Crystal record: TlCu3S2 (P-3m1)

TlCu3S2 was derived from KCu3S2 (P-3m1) by replacing K by Tl.

The geometry is from r2SCAN (VASP, 500 eV cutoff) under symmetry constraints. Single-point runs followed with the hybrid HSE06 (VASP).

Computing times, on virtual CPUs of a shared AMD EPYC server
Method | k-points | One run
r2SCAN (VASP) | 6×6×5 | 3.8 min on 2 CPUs
revTPSS (VASP) | 6×6×5 | 9.1 min on 1 CPU
HSE06 (VASP) | 3×3×3 | 8 min on 2 CPUs
DSH (VASP) | 3×3×3 | 9.4 min on 2 CPUs
One run is the wall time to compute the 6-atom cell from scratch, at fixed geometry with those k-points, plus any analysis of its bands, orbitals and charges, which differs between methods. One run of DSH (VASP) leaves out the run for its permittivity.

Spin-orbit coupling is left out of the properties listed below, though the crystal holds Tl. The formation energy's elemental references include the S8 molecule. For the thermal conductivity, force constants were fitted to randomly displaced supercells, with k-meshes of their own, for the phonons' Boltzmann equation with three-phonon, four-phonon and isotope scattering. The crystal is perfect, ordered and at its 0 K volume, and conduction and scattering by electrons are left out. With r2SCAN or PBEsol, half of about 90 measured crystals came within a fifth and nine in ten within a factor of 2, not counting the softest and most anharmonic, for which no value is given. Heat that tunnels between modes is added, by Wigner's formula. Where no program gave Born charges under r2SCAN, PBEsol's were used, which in eleven tests changed a value by up to 4%. Where vibrations are sensitive to thermal motion, as here, PBEsol has typically come out a sixth too low.

The crystal is trigonal (P-3m1). Its primitive cell in POSCAR format:
TlCu3S2
1.0
5.212 0 0
-2.606 4.5137 0
0 0 5.8897
S Tl Cu
2 1 3
Direct
0.3333 0.6667 0.236
0.6667 0.3333 0.764
0 0 0
0.5 0 0.5
0 0.5 0.5
0.5 0.5 0.5

At 0 K, r2SCAN finds no imaginary vibration at the zone centre.

Property | Method and value
Band gap (eV) | r2SCAN gives 0.96, HSE06 gives 1.78
Formation energy (eV/atom) | r2SCAN gives −0.293
Volume per atom (Å³) | r2SCAN gives 23.09
Mean lattice thermal conductivity at 300 K (W/(m K)) | r2SCAN gives 0.86

In r2SCAN the valence edge is mainly Cu d and S p; the conduction edge is mainly Cu p and Tl p. HLE16 in the program VASP disagrees on the band gap, giving 2.64 eV. The hybrid DSH in the program VASP disagrees on the band gap, giving 2.40 eV. Local-orbital LDA in the program SIESTA has no result, as it relaxes the crystal to another structure.